Pb4CrBi3O13 (R3m)

The starting structure is that of Pb4AlSb3O13 (R3m), with Al replaced by Cr, and Sb replaced by Bi.

Method
VASP relaxed the atoms and the lattice in PBE+U, with PBE PAW potentials (O, Cr_pv, Pb_d, Bi), a 520 eV cutoff, Gaussian smearing of 0.05 eV, U = 3.7 eV on Cr d and 4×4×4 k-points along the computed cell's own vectors. r2SCAN was run once at that geometry, with no U, from the same starting spins. Its potential for Cr has the 3p shell in the core. The spins are collinear and spin–orbit coupling is left out, so no moment has an orbital part. An atom's moment is the part within a sphere round it, so the atoms' moments needn't add up to the cell's. In a test, such moments on V to Ni lay typically 0.2 to 0.4 μB from measured ordered moments.

Computing times, on virtual CPUs of a shared server
Method | k-points | Work | Runs | Total CPU time
PBE+U (VASP) | 4×4×4 | 1 cell of 21 atoms, relaxed | 2 | 54 min
r2SCAN (VASP) | 4×4×4 | 1 cell of 21 atoms, fixed geometry | 1 | 49 min
A total includes any relaxation, mostly from another method's geometry, and further runs for band edges, spin states, other properties or references, whose cells and meshes can differ.

The PBE+U formation energy is against the pure elements, each relaxed by the same method but with no U on Cr. It includes the fitted corrections of Wang et al. (2021) that the Materials Project uses: −0.687 eV for each O and −1.999 eV for each Cr. In a test on known compounds, such values lay typically 0.05 eV per atom from measured enthalpies, and over 0.18 in one case of ten. It doesn't show whether the crystal is stable against other compounds.

Structure
The crystal is trigonal (R3m). Its 21-atom cell in extended XYZ format, in Å:
21
Lattice="3.9176 2.2618 6.2112 -3.9176 2.2618 6.2112 0 -4.5236 6.2112" pbc="T T T"
O 0 -1.778 10.356
O 0 1.882 12.963
O -1.54 0.889 10.356
O 1.63 -0.941 12.963
O -1.63 -0.941 12.963
O 1.54 0.889 10.356
O 0 1.756 8.264
O 0 -1.857 5.677
O 1.521 -0.878 8.264
O -1.608 0.929 5.677
O 1.608 0.929 5.677
O -1.521 -0.878 8.264
O 0 0 2.352
Cr 0 0 9.302
Pb 0 0 0.028
Pb 0 -2.236 3.101
Pb -1.936 1.118 3.101
Pb 1.936 1.118 3.101
Bi 0 2.257 6.211
Bi 1.955 -1.129 6.211
Bi -1.955 -1.129 6.211

Spin moments in μB, in the same order of atoms:
PBE+U: −0.02 0.01 −0.02 0.01 0.01 −0.02 −0.02 0.01 −0.02 0.01 0.01 −0.02 0.00 2.90 0.00 0.00 0.00 0.00 0.01 0.01 0.01
r2SCAN: −0.01 0.02 −0.01 0.02 0.02 −0.01 −0.02 0.02 −0.02 0.02 0.02 −0.02 0.00 2.78 0.00 0.00 0.00 0.00 0.02 0.02 0.02

Results
Net spin moment of the 21-atom cell: PBE+U gives 3.00 μB, r2SCAN gives 2.99 μB
Formation energy: PBE+U gives −1.538 eV/atom
Volume: PBE+U gives 15.72 Å³ per atom

In PBE+U the state given has parallel spins, and a gap at the computed k-points. Its spins started with sizes of 4 μB on Cr. The crystal was relaxed from a start with parallel spins. No other order was tried, so the true one is left open. The relaxation kept the symmetry of the atoms and their starting spins. Any distortions of under 0.02 Å were then averaged out.